Relaxed structures: Ti2NbVO8

One point defect at a time was put into Ti2NbVO8: O vacancy (next to 2 Nb and 1 Ti); Nb-on-Ti antisite (site 2 of 2); H interstitial. The perfect cell has 36 atoms. Its lattice was held, and the atoms relaxed.

A neutral O vacancy (next to 2 Nb and 1 Ti) in Ti2NbVO8 (P1), 36-atom cell, spin-polarized, relaxed in LDA:
35
Lattice="1.9204 -3.7563 -6.1696 -4.1948 1.8769 -6.1359 6.1165 5.6345 -0.0327" pbc="T T T"
Nb 2.034 1.939 -10.561
Ti -0.405 0.015 -10.493
O 1.617 0.039 -10.47
O -0.055 1.915 -10.15
O 3.864 2.029 -10.107
O -2.239 -0.141 -10.044
O 1.936 1.973 -8.44
O -0.261 -0.004 -8.276
V 0.042 -1.891 -8.017
O -1.954 1.867 -8.019
V 0.011 1.895 -8.04
Ti 3.73 1.888 -7.962
O 4.205 3.755 -7.993
Ti -2.38 -0.017 -7.896
O 0.21 -2.021 -6.202
O 0.189 1.883 -6.232
O 0.177 5.77 -6.217
O 3.608 -1.86 -6.1
O 3.616 1.867 -6.13
O 3.6 5.625 -6.107
Nb 0.104 1.878 -4.406
Ti 3.734 1.88 -4.392
Nb 6.245 3.698 -4.41
Ti 3.786 5.617 -4.36
O -0.306 -0.04 -4.309
O -1.95 1.88 -3.977
O 4.155 3.712 -4.028
O 1.924 1.868 -3.887
O 6.13 3.671 -2.281
O 0.008 1.873 -2.223
O 3.898 5.622 -2.228
O 3.909 1.89 -2.109
V 4.221 3.747 -1.893
O 2.233 3.767 -1.9
Ti 1.797 1.883 -1.762

A neutral Nb-on-Ti antisite (site 2 of 2) in Ti2NbVO8 (P1), 36-atom cell, spin-polarized, relaxed in LDA:
36
Lattice="1.9204 -3.7563 -6.1696 -4.1948 1.8769 -6.1359 6.1165 5.6345 -0.0327" pbc="T T T"
Nb 2.07 1.88 -10.596
Ti -0.412 0.004 -10.368
O 1.616 0.002 -10.398
O -0.034 1.89 -10.177
O 3.888 1.873 -10.082
O -2.244 0.004 -10.048
O 1.943 1.882 -8.393
O -0.252 -0.005 -8.273
O 5.882 1.872 -8.3
V -0.025 -1.897 -8.076
V 0.047 1.858 -8.095
O 4.141 3.757 -8.07
O -1.96 1.861 -8.027
Ti -2.426 -0.026 -7.892
Ti 3.701 1.901 -7.935
O 0.178 -1.887 -6.251
O 0.194 1.883 -6.268
O 0.207 5.637 -6.243
O 3.611 1.889 -6.112
O 3.608 5.63 -6.105
O 3.591 -1.886 -6.042
Nb 0.118 1.878 -4.465
Nb 6.254 3.754 -4.466
Ti 3.773 1.884 -4.367
Ti 3.781 5.629 -4.36
O 5.804 1.878 -4.278
O -0.304 -0.002 -4.248
O -1.96 1.868 -4.003
O 4.158 3.755 -4.034
O 1.94 1.875 -3.944
O 6.13 3.753 -2.255
O -0.004 1.876 -2.228
O 3.876 1.887 -2.168
O 2.234 3.769 -1.878
V 4.24 3.793 -1.928
Nb 1.793 1.876 -1.713

A neutral H interstitial in Ti2NbVO8 (P1), 36-atom cell, spin-polarized, relaxed in LDA:
37
Lattice="1.9204 -3.7563 -6.1696 -4.1948 1.8769 -6.1359 6.1165 5.6345 -0.0327" pbc="T T T"
Ti -0.511 -0.014 -10.472
O 1.507 0.012 -10.469
Nb 1.965 1.875 -10.371
O -0.106 -1.883 -10.132
O -0.142 1.877 -10.124
O -2.305 -0.016 -9.996
O 3.814 1.861 -9.98
O 1.926 1.865 -8.372
O -0.339 -0.002 -8.272
O 5.779 1.876 -8.279
V 0.006 -1.867 -7.996
V -0.011 1.88 -8.011
O 4.139 3.763 -7.961
Ti -2.409 0 -7.862
O 4.17 -0.009 -7.893
O -1.983 1.879 -7.932
Ti 3.762 1.877 -7.851
O 0.187 -1.872 -6.197
O 0.172 1.872 -6.199
H 1.66 5.629 -6.191
O 3.489 -1.898 -6.065
O 0.647 5.631 -6.131
O 3.343 5.63 -6.057
O 3.523 1.904 -6.046
Nb 0.073 1.875 -4.378
Nb 6.195 3.758 -4.404
O -0.417 -0.002 -4.27
Ti 3.685 1.893 -4.305
O 5.708 1.866 -4.316
Ti 3.69 5.631 -4.307
O 4.089 3.76 -3.966
O 1.883 1.905 -3.848
O 6.116 3.754 -2.267
O -0.026 1.897 -2.219
O 3.881 1.883 -2.122
V 4.226 3.744 -1.866
Ti 1.756 1.88 -1.721
